Monoclinic Cd2Hg2S3Se from first principles

The starting structure is that of CdS (F-43m), with 1/2 of the Cd replaced by Hg and 1/4 of the S replaced by Se in one ordered arrangement.

How was it computed?
Structure relaxed by HSE06 in the program VASP. Relaxed separately: r2SCAN (VASP) and the machine-learned potential PET-MAD-S 1.6.

Computing times, on virtual CPUs of a shared Intel Xeon server
Method | k-points | One run
HSE06 (VASP) | 3×4×2 | not given
r2SCAN (VASP) | 5×6×3 | not given
rSCAN (VASP) | 5×6×3 | not given
TASK (GPAW) | 5×6×3 | 2.7 min on 6 CPUs
PBEsol0 (VASP) | 3×4×2 | not given
PET-MAD-S 1.6 | n/a | under 1 s on 1 CPU
One run is the wall time to compute the 8-atom cell from scratch, at fixed geometry with those k-points, plus any analysis of its bands, orbitals and charges, which differs between methods. Semilocal runs correct the energies, forces and stresses of HSE06 (VASP) for a coarse k-mesh, and a single run's time leaves them out.

Spin-orbit coupling is left out of the properties listed below, though the crystal holds Hg. The formation energy's elemental references include the S8 molecule. The HSE06 k-mesh is coarse, which can put its gap about 0.05 eV off.

Where are the atoms?
data_Cd2Hg2S3Se
_symmetry_space_group_name_H-M 'Pm'
_symmetry_Int_Tables_number 6
_cell_length_a 5.975
_cell_length_b 4.226
_cell_length_c 8.442
_cell_angle_alpha 90
_cell_angle_beta 90.02
_cell_angle_gamma 90
loop_
_atom_site_label
_atom_site_fract_x
_atom_site_fract_y
_atom_site_fract_z
S1 0.7479 0 0.752
S2 0.2512 0.5 0.506
S3 0.2488 0.5 0.9933
Se1 0.7518 0 0.249
Cd1 0.0075 0 0.992
Cd2 0.5067 0.5 0.7502
Hg1 0.0046 0 0.508
Hg2 0.4815 0.5 0.2495

What is known of its stability?
At 0 K, PBEsol in the program GPAW finds no imaginary vibration at the zone centre.

What does the calculation predict?
Property | HSE06 | r2SCAN | PET-MAD-S 1.6
Band gap (eV) | 0.92 | 0.36 | n/a
Formation energy (eV/atom) | −0.492 | −0.494 | −0.523
Volume per atom (Å³) | 26.65 | 26.63 | 26.60
Bulk modulus (GPa) | n/a | n/a | 54

In HSE06 the valence edge is mainly Se p and S p; the conduction edge is mainly Hg s, S s and Cd s. The hybrid PBEsol0 in the program VASP disagrees on the band gap, giving 1.43 eV. LDA in the program VASP disagrees on the band gap, giving 0.00 eV.